Crystal record: TiV2TaO8 (Pm)

This crystal was modelled from TiNb2TaO8 (Pm; itself made from NbO2 by substitution) by replacing Nb by V.

How was it computed?
The geometry is from PBE (GPAW, 800 eV cutoff) under symmetry constraints. Single-point runs followed with revTPSS (VASP). Values from the machine-learned potential MACE-MPA-0 follow a separate relaxation.

Computing times, on virtual CPUs of a shared server
Method | k-points | One run
PBE (GPAW) | 7×11×3 | 5 min on 8 CPUs
revTPSS (VASP) | 7×11×3 | not given
MACE-MPA-0 | n/a | under 1 s on 1 CPU
One run is the wall time to compute the 12-atom cell from scratch, at fixed geometry with those k-points, plus any analysis of its bands, orbitals and charges, which differs between methods.

PBE often misses the gap of magnetic compounds like this one. Bulk TiV2TaO8 was computed with parallel spins. At its relaxed geometry under PBE, one antiparallel start ends about 175 meV per magnetic atom higher, and no other order was tried.

Where are the atoms?
The crystal is monoclinic (Pm). Its primitive cell in extended XYZ format, in Å:
12
Lattice="-0.0764 4.6753 0 0 0 -2.9863 -9.3884 0.0113 0" pbc="T T T"
O -3.314 3.273 0
O -0.986 3.778 -1.493
O -1.464 1.428 0
O -3.761 0.931 -1.493
O -7.991 3.258 0
O -5.641 3.741 -1.493
O -6.125 1.394 0
O -8.495 0.93 -1.493
Ti -0.184 0.077 0
V -2.456 2.334 -1.493
V -4.624 4.626 0
Ta -7.054 2.344 -1.493

What does the calculation predict?
Formation energy (eV/atom): PBE gives −2.613
Spin moment per atom (μB): PBE gives 0.25, revTPSS gives 0.25
Volume per atom (Å³): PBE gives 10.92, MACE-MPA-0 gives 11.11
Bulk modulus (GPa): MACE-MPA-0 gives 167

It has no band gap in PBE, and the states at the Fermi level are mainly V d. Local-orbital PBE in the program CP2K has no result, as it didn't converge within the allowed steps.

What is known of its stability?
At 0 K, MACE-MPA-0 finds it unstable, with imaginary vibration in a supercell of 48 atoms (down to 30i cm⁻¹).